Relaxed structures: ScTi5N6

In ScTi5N6 at 4 GPa, every Ti atom was replaced by Cr, Zr or Hf. Each began in the structure of ScTi5N6, and the atoms and the lattice relaxed at 4 GPa within its symmetry.

ScCr5N6 (C2/m), at 4 GPa, spin-polarized, relaxed in r2SCAN (VASP):
{"group": "C2/m", "cell": {"a": 5.162, "b": 8.939, "c": 5.159, "beta": 109.46}, "sites": [["Cr", "2d", 0, 0.5, 0.5], ["Cr", "4g", 0, 0.3336, 0], ["Cr", "4h", 0, 0.1669, 0.5], ["N", "4i", 0.2385, 0.5, 0.2537], ["N", "8j", 0.2407, 0.327, 0.742], ["Sc", "2a", 0, 0, 0]]}

ScCr5N6 (C2/m), at 4 GPa, spin-polarized, relaxed in PBEsol (VASP):
{"group": "C2/m", "cell": {"a": 5.031, "b": 8.714, "c": 5.047, "beta": 109.59}, "sites": [["Cr", "2d", 0, 0.5, 0.5], ["Cr", "4g", 0, 0.3327, 0], ["Cr", "4h", 0, 0.1626, 0.5], ["N", "4i", 0.2346, 0.5, 0.2535], ["N", "8j", 0.2381, 0.3254, 0.7382], ["Sc", "2a", 0, 0, 0]]}

ScZr5N6 (C2/m), at 4 GPa, relaxed in r2SCAN (VASP):
{"group": "C2/m", "cell": {"a": 5.574, "b": 9.653, "c": 5.572, "beta": 109.46}, "sites": [["N", "4i", 0.2476, 0, 0.7537], ["N", "8j", 0.248, 0.1652, 0.2493], ["Sc", "2a", 0, 0, 0], ["Zr", "2d", 0, 0.5, 0.5], ["Zr", "4g", 0, 0.3336, 0], ["Zr", "4h", 0, 0.1647, 0.5]]}

ScZr5N6 (C2/m), at 4 GPa, relaxed in PBEsol (VASP):
{"group": "C2/m", "cell": {"a": 5.534, "b": 9.582, "c": 5.531, "beta": 109.45}, "sites": [["N", "4i", 0.2475, 0, 0.7534], ["N", "8j", 0.248, 0.1652, 0.2491], ["Sc", "2a", 0, 0, 0], ["Zr", "2d", 0, 0.5, 0.5], ["Zr", "4g", 0, 0.3335, 0], ["Zr", "4h", 0, 0.165, 0.5]]}

ScHf5N6 (C2/m), at 4 GPa, relaxed in r2SCAN (VASP):
{"group": "C2/m", "cell": {"a": 5.497, "b": 9.514, "c": 5.496, "beta": 109.44}, "sites": [["Hf", "2d", 0, 0.5, 0.5], ["Hf", "4g", 0, 0.3336, 0], ["Hf", "4h", 0, 0.1645, 0.5], ["N", "4i", 0.249, 0.5, 0.2488], ["N", "8j", 0.249, 0.3328, 0.7482], ["Sc", "2a", 0, 0, 0]]}

ScHf5N6 (C2/m), at 4 GPa, relaxed in PBEsol (VASP):
{"group": "C2/m", "cell": {"a": 5.469, "b": 9.465, "c": 5.467, "beta": 109.44}, "sites": [["Hf", "2d", 0, 0.5, 0.5], ["Hf", "4g", 0, 0.3335, 0], ["Hf", "4h", 0, 0.1647, 0.5], ["N", "4i", 0.2496, 0.5, 0.2486], ["N", "8j", 0.2495, 0.3331, 0.7487], ["Sc", "2a", 0, 0, 0]]}
